Crystal record: BaSrIrO4 (Cmcm)

BaSrIrO4 was modelled from Ba2IrO4 (I4/mmm) by replacing 50% of the Ba by Sr in an ordered pattern.

The geometry is from r2SCAN (VASP, 520 eV cutoff) under symmetry constraints. Values from PBEsol (VASP) and the machine-learned potential SevenNet-l3i5 follow a separate relaxation.

Computing times, on virtual CPUs of a shared Intel Xeon server
Method | k-points | One run
r2SCAN (VASP) | 6×6×6 | not given
r2SCAN (GPAW) | 6×6×6 | 12 min on 8 CPUs
PBEsol (VASP) | 6×6×6 | not given
MS0 (VASP) | 6×6×6 | not given
SevenNet-l3i5 | n/a | under 1 s on 1 CPU
One run is the wall time to compute the 14-atom cell from scratch, at fixed geometry with those k-points, plus any analysis of its bands, orbitals and charges, which differs between methods.

A machine-learned potential finds that this structure, once disturbed, distorts and gains at least 19 meV per atom. The density of states is a broadened average over interpolated bands, and can be 20% or more from the value at the Fermi level itself.

The crystal is orthorhombic (Cmcm). Its primitive cell in fractional coordinates:
a, b, c = 5.624, 5.629, 7.09 Å; α, β, γ = 90°, 113.37°, 90°
O 0.25 0.75 0
O 0.75 0.25 0
O 0.75 0.75 0
O 0.25 0.25 0
O 0.3366 0.5 0.6731
O 0.8454 0 0.6909
O 0.1634 0 0.3269
O 0.6546 0.5 0.3091
Sr 0.1425 0.5 0.285
Sr 0.3575 0 0.715
Ba 0.6483 0 0.2967
Ba 0.8517 0.5 0.7033
Ir 0.0022 0 0.0044
Ir 0.4978 0.5 0.9956

Method | Formation energy (eV/atom) | Volume per atom (Å³) | Bulk modulus (GPa) | Density of states within 0.4 eV of E_F (states/eV per atom)
r2SCAN | −2.154 | 14.72 | n/a | 0.45
PBEsol | −2.024 | 14.37 | n/a | 0.45
SevenNet-l3i5 | −1.881 | 15.13 | 120 | n/a

It has no band gap in r2SCAN, and the states at the Fermi level are mainly Ir d and O p.

At 0 K, SevenNet-l3i5 finds it unstable, with imaginary vibration at the zone centre (down to 163i cm⁻¹).